Relaxed structures: SnGe3

Films of SnGe3 with (110) faces were cut to different thicknesses. Hydrogen caps every broken bond. The in-plane lattice was held at the bulk's, and all atoms relaxed.

The (110) surface of SnGe3 (I-42d), 4.2 Å film, hydrogen-capped, relaxed in r2SCAN:
16
Lattice="7.2122 0.0004 0 -2.369 6.812 0 0 0 17.9927" pbc="T T F"
H 2.007 6.152 6.516
H 3.015 3.21 6.73
H -0.467 3.002 6.778
H -1.982 6.31 6.781
Sn 1.236 6.803 7.91
Ge 3.712 2.602 7.958
Ge 5.996 3.437 8.05
Ge -1.221 5.885 8.048
Ge 7.18 0.031 9.943
Ge -0.037 2.479 9.945
Ge 2.527 6.008 10.035
Sn 2.42 3.397 10.083
H -0.798 2.904 11.212
H -1.651 6.408 11.215
H 1.831 6.616 11.263
H 3.191 2.746 11.477

The (110) surface of SnGe3 (I-42d), 4.2 Å film, hydrogen-capped, relaxed in PBEsol:
16
Lattice="7.203 -0.0001 0 -2.3664 6.8032 0 0 0 17.9927" pbc="T T F"
H 2.012 6.137 6.519
H 3 3.21 6.72
H -0.458 2.993 6.768
H -1.986 6.309 6.771
Sn 1.234 6.793 7.915
Ge 3.704 2.598 7.958
Ge 5.989 3.432 8.049
Ge -1.219 5.878 8.049
Ge 7.172 0.03 9.944
Ge -0.036 2.476 9.944
Ge 2.521 5.999 10.035
Sn 2.417 3.392 10.077
H -0.803 2.907 11.221
H -1.641 6.394 11.225
H 1.817 6.612 11.273
H 3.196 2.735 11.474

The (110) surface of SnGe3 (I-42d), 6.3 Å film, hydrogen-capped, relaxed in r2SCAN:
20
Lattice="7.2122 0.0004 0 -2.369 6.812 0 0 0 20.0798" pbc="T T F"
H 1.978 6.107 6.543
H 3.054 3.209 6.664
H -0.423 3.031 6.789
H -2.017 6.313 6.83
Ge 3.728 2.607 7.909
Sn 1.222 6.807 7.924
Ge 6.011 3.433 8.057
Ge -1.245 5.887 8.093
Ge 7.187 0.018 10.04
Ge -0.037 2.489 9.987
Sn 2.431 3.4 10.04
Ge 2.48 6.03 10.093
Ge 3.575 0.007 12.023
Ge -1.126 6.054 11.987
Ge 3.606 2.435 12.171
Sn -1.185 3.422 12.156
H -1.782 6.644 13.25
H 1.841 6.217 13.291
H 2.816 2.874 13.416
H -0.275 2.937 13.537

The (110) surface of SnGe3 (I-42d), 6.3 Å film, hydrogen-capped, relaxed in PBEsol:
20
Lattice="7.203 -0.0001 0 -2.3664 6.8032 0 0 0 20.0798" pbc="T T F"
H 1.985 6.093 6.548
H 3.035 3.21 6.66
H -0.415 3.021 6.777
H -2.019 6.312 6.821
Ge 3.72 2.603 7.912
Sn 1.219 6.798 7.932
Ge 6.004 3.427 8.055
Ge -1.242 5.879 8.094
Ge 7.18 0.017 10.04
Ge -0.037 2.486 9.985
Sn 2.428 3.394 10.04
Ge 2.477 6.022 10.094
Ge 3.572 0.007 12.024
Ge -1.124 6.045 11.985
Sn -1.183 3.418 12.148
Ge 3.6 2.435 12.168
H 1.847 6.203 13.303
H -1.789 6.636 13.259
H 2.801 2.882 13.42
H -0.266 2.926 13.532

The (110) surface of SnGe3 (I-42d), 8.3 Å film, hydrogen-capped, relaxed in r2SCAN:
24
Lattice="7.2122 0.0004 0 -2.369 6.812 0 0 0 22.1668" pbc="T T F"
H 1.998 6.106 6.581
H 3.044 3.2 6.656
H -0.439 3.03 6.754
H -2.007 6.321 6.838
Ge 3.722 2.613 7.905
Sn 3.591 0.001 7.95
Ge 6.01 3.425 8.034
Ge -1.24 5.877 8.099
Ge -0.032 2.473 9.958
Sn 2.426 3.409 10.039
Ge 7.198 0.006 10.054
Ge 2.475 6.049 10.133
Ge -1.131 6.049 12.034
Ge 3.592 0.006 12.113
Sn -1.181 3.409 12.128
Ge 3.574 2.473 12.208
Ge 2.404 3.424 14.133
Ge 2.367 5.877 14.068
Sn 7.197 0.001 14.217
Ge 0.116 2.613 14.262
H 1.599 6.321 15.329
H 3.167 3.03 15.413
H -0.562 3.199 15.511
H -1.609 6.106 15.586

The (110) surface of SnGe3 (I-42d), 8.3 Å film, hydrogen-capped, relaxed in PBEsol:
24
Lattice="7.203 -0.0001 0 -2.3664 6.8032 0 0 0 22.1668" pbc="T T F"
H 2.007 6.094 6.589
H -0.433 3.018 6.742
H 3.021 3.2 6.656
H -2.006 6.321 6.827
Ge 3.713 2.61 7.913
Sn 3.587 0.001 7.961
Ge 6.002 3.419 8.033
Ge -1.236 5.869 8.099
Ge -0.033 2.47 9.958
Sn 2.422 3.405 10.044
Ge 7.191 0.005 10.053
Ge 2.473 6.041 10.137
Ge -1.128 6.041 12.03
Ge 3.59 0.005 12.114
Sn -1.18 3.405 12.122
Ge 3.569 2.47 12.209
Ge 2.401 3.419 14.133
Ge 2.366 5.869 14.067
Sn 7.189 0.001 14.206
Ge 0.112 2.61 14.254
H 1.595 6.321 15.34
H 3.168 3.018 15.424
H -0.581 3.2 15.511
H -1.594 6.094 15.578

The (110) surface of SnGe3 (I-42d), 10.4 Å film, hydrogen-capped, relaxed in r2SCAN:
28
Lattice="7.2122 0.0004 0 -2.369 6.812 0 0 0 24.2539" pbc="T T F"
H 2.011 6.111 6.586
H -0.45 3.022 6.747
H 3.029 3.196 6.671
H -1.995 6.324 6.821
Ge 3.717 2.611 7.917
Ge 6.005 3.425 8.029
Sn 1.228 6.81 7.955
Ge -1.236 5.877 8.087
Ge 7.204 0.008 10.043
Ge -0.039 2.473 9.954
Sn 2.421 3.407 10.054
Ge 2.484 6.047 10.14
Ge -1.115 6.048 12.017
Ge 3.604 0.002 12.127
Sn 6.023 3.41 12.127
Ge 3.556 2.473 12.237
Ge 2.369 5.885 14.114
Sn 7.211 0.001 14.2
Ge 2.412 3.411 14.211
Ge 0.073 2.63 14.3
Ge 3.677 2.643 16.167
Ge 6.002 3.421 16.225
Sn 3.605 0.01 16.299
Ge -1.192 5.849 16.337
H 3.005 3.214 17.432
H -0.581 2.838 17.507
H -1.971 6.308 17.583
H 2.154 6.312 17.668

The (110) surface of SnGe3 (I-42d), 10.4 Å film, hydrogen-capped, relaxed in PBEsol:
28
Lattice="7.203 -0.0001 0 -2.3664 6.8032 0 0 0 24.2539" pbc="T T F"
H 2.019 6.098 6.592
H -0.444 3.01 6.74
H 3.006 3.196 6.672
H -1.995 6.325 6.812
Ge 3.708 2.606 7.926
Ge 5.997 3.42 8.031
Sn 1.227 6.8 7.966
Ge -1.232 5.87 8.089
Ge 7.197 0.007 10.043
Ge -0.04 2.471 9.958
Sn 2.417 3.402 10.061
Ge 2.482 6.038 10.144
Ge -1.112 6.04 12.014
Ge 3.601 0 12.127
Sn 6.014 3.405 12.127
Ge 3.551 2.468 12.239
Ge 2.367 5.876 14.11
Sn 0 0.001 14.193
Ge 2.409 3.405 14.211
Ge 0.071 2.627 14.296
Ge 3.672 2.637 16.165
Ge 5.995 3.417 16.223
Sn 3.602 0.009 16.288
Ge -1.192 5.846 16.328
H 2.992 3.208 17.442
H -0.571 2.832 17.514
H -1.979 6.315 17.581
H 2.158 6.294 17.661
